Relaxed structures: KMo6S8

One point defect at a time was put into KMo6S8: H interstitial; O interstitial. The perfect cell has 30 atoms. Its lattice was held, and the atoms relaxed.

KMo6S8 (R-3), relaxed in r2SCAN:
{"group": "R-3", "cell": {"a": 9.335, "c": 11.702}, "sites": [["K", "3a", 0, 0, 0], ["Mo", "18f", 0.0083, 0.8404, 0.4042], ["S", "6c", 0, 0, 0.2477], ["S", "18f", 0.0187, 0.6469, 0.2491]]}

KMo6S8 (R-3), relaxed in PBEsol:
{"group": "R-3", "cell": {"a": 9.099, "c": 11.547}, "sites": [["K", "3a", 0, 0, 0], ["Mo", "18f", 0.0121, 0.8353, 0.3985], ["S", "6c", 0, 0, 0.244], ["S", "18f", 0.0154, 0.6433, 0.2475]]}

KMo6S8 (R-3), relaxed in r2SCAN+D3(BJ):
{"group": "R-3", "cell": {"a": 9.178, "c": 11.63}, "sites": [["K", "3a", 0, 0, 0], ["Mo", "18f", 0.01, 0.8381, 0.4012], ["S", "6c", 0, 0, 0.245], ["S", "18f", 0.0144, 0.6444, 0.2475]]}

A neutral H interstitial in KMo6S8 (R-3), 30-atom cell, relaxed in r2SCAN:
{"group": "R-3", "cell": {"a": 9.335, "c": 23.404}, "sites": [["H", "3b", 0, 0, 0.5], ["K", "6c", 0, 0, 0.2498], ["Mo", "18f", 0.0079, 0.84, 0.0479], ["Mo", "18f", 0.0087, 0.8382, 0.5488], ["S", "6c", 0, 0, 0.126], ["S", "6c", 0, 0, 0.3735], ["S", "18f", 0.0175, 0.6455, 0.1252], ["S", "18f", 0.0185, 0.6465, 0.6251]]}

A neutral H interstitial in KMo6S8 (R-3), 30-atom cell, relaxed in PBEsol:
{"group": "R-3", "cell": {"a": 9.099, "c": 23.094}, "sites": [["H", "3a", 0, 0, 0], ["K", "6c", 0, 0, 0.2501], ["Mo", "18f", 0.0114, 0.1761, 0.5503], ["Mo", "18f", 0.0124, 0.1784, 0.0509], ["S", "6c", 0, 0, 0.1279], ["S", "6c", 0, 0, 0.3723], ["S", "18f", 0.0135, 0.3713, 0.6259], ["S", "18f", 0.0145, 0.3725, 0.1261]]}

A neutral H interstitial in KMo6S8 (R-3), 30-atom cell, relaxed in r2SCAN+D3(BJ):
{"group": "R-3", "cell": {"a": 9.178, "c": 23.259}, "sites": [["H", "3a", 0, 0, 0], ["K", "6c", 0, 0, 0.2502], ["Mo", "18f", 0.0095, 0.1717, 0.5491], ["Mo", "18f", 0.0102, 0.1742, 0.0499], ["S", "6c", 0, 0, 0.1275], ["S", "6c", 0, 0, 0.3728], ["S", "18f", 0.0131, 0.3698, 0.6258], ["S", "18f", 0.0138, 0.3703, 0.1259]]}

A neutral O interstitial in KMo6S8 (R-3), 30-atom cell, relaxed in r2SCAN:
31
Lattice="4.6676 -8.0846 0 9.3353 0 0 0 5.3897 7.8014" pbc="T T T"
Mo 6.202 -2.825 0.721
Mo 3.941 -1.325 0.815
Mo 3.846 -3.964 0.864
S 6.213 -0.365 0.884
S 9.309 -5.281 0.989
S 5.967 -5.235 0.994
S 11.19 -2.491 1.053
S 7.51 -2.974 2.848
S 12.438 -5.125 2.919
S 3.372 -0.207 2.94
S 9.309 -0.138 2.879
Mo 5.491 -1.511 2.998
Mo 5.397 -4.152 3.123
Mo 3.151 -2.663 3.083
K 4.677 2.606 3.878
Mo 8.449 -1.328 4.718
Mo 10.811 -0.097 4.736
Mo 8.593 1.33 4.651
S 6.443 0.083 4.823
S 4.682 -2.793 4.9
S 10.545 -2.58 4.877
S 1.553 2.341 4.879
S 7.775 2.473 6.615
S 7.71 -2.371 6.804
S 4.582 2.734 6.776
Mo 9.961 -1.306 6.935
S 12.099 -0.092 6.862
Mo 7.716 0.069 7.024
Mo 10.183 1.37 6.997
O 9.044 3.11 7.333
K 4.623 -2.447 7.798

A neutral O interstitial in KMo6S8 (R-3), 30-atom cell, relaxed in PBEsol:
31
Lattice="4.5494 -7.8798 0 9.0988 0 0 0 5.2532 7.6979" pbc="T T T"
K 4.535 -7.622 0.007
Mo 6.067 -2.749 0.682
Mo 3.687 -3.927 0.777
Mo 3.824 -1.241 0.752
S 9.06 -5.221 0.995
S 5.789 -5.125 0.99
S 10.883 -2.446 1.046
S 6.076 -0.336 0.956
S 12.078 -4.981 2.837
S 7.325 -2.869 2.815
S 9.102 -0.093 2.806
S 3.31 -0.149 2.884
Mo 5.247 -4.086 3.106
Mo 3.026 -2.569 3.092
Mo 5.409 -1.394 3.064
K 4.542 2.588 3.817
Mo 8.347 1.356 4.535
Mo 8.214 -1.342 4.603
Mo 10.608 -0.143 4.628
S 10.307 -2.564 4.844
S 6.275 0.127 4.792
S 1.525 2.258 4.801
S 4.584 -2.672 4.882
S 7.558 2.468 6.504
S 4.436 2.609 6.648
S 7.508 -2.329 6.71
S 11.827 -0.181 6.739
Mo 9.75 -1.386 6.925
Mo 7.471 0.094 6.94
Mo 9.935 1.322 6.904
O 8.831 3.083 7.248

A neutral O interstitial in KMo6S8 (R-3), 30-atom cell, relaxed in r2SCAN+D3(BJ):
31
Lattice="4.5888 -7.948 0 9.1775 0 0 0 5.2986 7.7531" pbc="T T T"
K 4.554 -7.693 0.005
Mo 6.11 -2.772 0.7
Mo 3.757 -3.922 0.834
Mo 3.867 -1.282 0.787
S 6.139 -0.331 0.922
S 5.864 -5.172 1.003
S 9.147 -5.22 0.997
S 10.969 -2.441 1.065
S 7.411 -2.923 2.825
S 9.17 -0.125 2.838
S 12.195 -5.051 2.877
S 3.325 -0.157 2.909
Mo 5.42 -1.458 3.019
Mo 5.304 -4.104 3.121
Mo 3.078 -2.608 3.084
K 4.596 2.583 3.849
Mo 8.437 1.329 4.601
Mo 8.294 -1.331 4.66
Mo 10.662 -0.119 4.688
S 6.31 0.106 4.811
S 4.61 -2.727 4.9
S 10.378 -2.587 4.867
S 1.559 2.302 4.853
S 7.625 2.479 6.55
S 4.486 2.661 6.71
S 7.55 -2.355 6.751
S 11.929 -0.135 6.804
Mo 9.803 -1.324 6.914
Mo 7.557 0.076 6.986
Mo 10.02 1.347 6.957
O 8.89 3.093 7.285
